Relaxed structures: Lu4PdGe8

Hydrostatic pressure was applied to Lu4PdGe8. The atoms and the lattice relaxed at each pressure.

Lu4PdGe8 (Pmm2), relaxed in PBEsol (GPAW):
{"group": "Pmm2", "cell": {"a": 3.892, "b": 3.969, "c": 16.022}, "sites": [["Ge", "1a", 0, 0, 0.4734], ["Ge", "1a", 0, 0, 0.7508], ["Ge", "1b", 0, 0.5, 0.227], ["Ge", "1b", 0, 0.5, 0.9319], ["Ge", "1c", 0.5, 0, 0.2244], ["Ge", "1c", 0.5, 0, 0.5762], ["Ge", "1d", 0.5, 0.5, 0.0386], ["Ge", "1d", 0.5, 0.5, 0.7548], ["Lu", "1a", 0, 0, 0.0899], ["Lu", "1b", 0, 0.5, 0.613], ["Lu", "1c", 0.5, 0, 0.8916], ["Lu", "1d", 0.5, 0.5, 0.4048], ["Pd", "1a", 0, 0, 0.3236]]}

Lu4PdGe8 (Pmm2), at 2.5 GPa, relaxed in PBEsol (GPAW):
{"group": "Pmm2", "cell": {"a": 3.863, "b": 3.935, "c": 15.854}, "sites": [["Ge", "1a", 0, 0, 0.4742], ["Ge", "1a", 0, 0, 0.7514], ["Ge", "1b", 0, 0.5, 0.2259], ["Ge", "1b", 0, 0.5, 0.931], ["Ge", "1c", 0.5, 0, 0.2233], ["Ge", "1c", 0.5, 0, 0.5776], ["Ge", "1d", 0.5, 0.5, 0.0388], ["Ge", "1d", 0.5, 0.5, 0.7549], ["Lu", "1a", 0, 0, 0.0887], ["Lu", "1b", 0, 0.5, 0.6133], ["Lu", "1c", 0.5, 0, 0.8919], ["Lu", "1d", 0.5, 0.5, 0.4054], ["Pd", "1a", 0, 0, 0.3236]]}

Lu4PdGe8 (Pmm2), at 5 GPa, relaxed in PBEsol (GPAW):
{"group": "Pmm2", "cell": {"a": 3.838, "b": 3.906, "c": 15.697}, "sites": [["Ge", "1a", 0, 0, 0.4748], ["Ge", "1a", 0, 0, 0.7519], ["Ge", "1b", 0, 0.5, 0.2249], ["Ge", "1b", 0, 0.5, 0.9303], ["Ge", "1c", 0.5, 0, 0.2223], ["Ge", "1c", 0.5, 0, 0.5788], ["Ge", "1d", 0.5, 0.5, 0.039], ["Ge", "1d", 0.5, 0.5, 0.7551], ["Lu", "1a", 0, 0, 0.0878], ["Lu", "1b", 0, 0.5, 0.6135], ["Lu", "1c", 0.5, 0, 0.8922], ["Lu", "1d", 0.5, 0.5, 0.4058], ["Pd", "1a", 0, 0, 0.3235]]}

Lu4PdGe8 (Pmm2), at 10 GPa, relaxed in PBEsol (GPAW):
{"group": "Pmm2", "cell": {"a": 3.793, "b": 3.855, "c": 15.443}, "sites": [["Ge", "1a", 0, 0, 0.4759], ["Ge", "1a", 0, 0, 0.7526], ["Ge", "1b", 0, 0.5, 0.2233], ["Ge", "1b", 0, 0.5, 0.9292], ["Ge", "1c", 0.5, 0, 0.2208], ["Ge", "1c", 0.5, 0, 0.5807], ["Ge", "1d", 0.5, 0.5, 0.0394], ["Ge", "1d", 0.5, 0.5, 0.7553], ["Lu", "1a", 0, 0, 0.0863], ["Lu", "1b", 0, 0.5, 0.614], ["Lu", "1c", 0.5, 0, 0.8927], ["Lu", "1d", 0.5, 0.5, 0.4064], ["Pd", "1a", 0, 0, 0.3235]]}
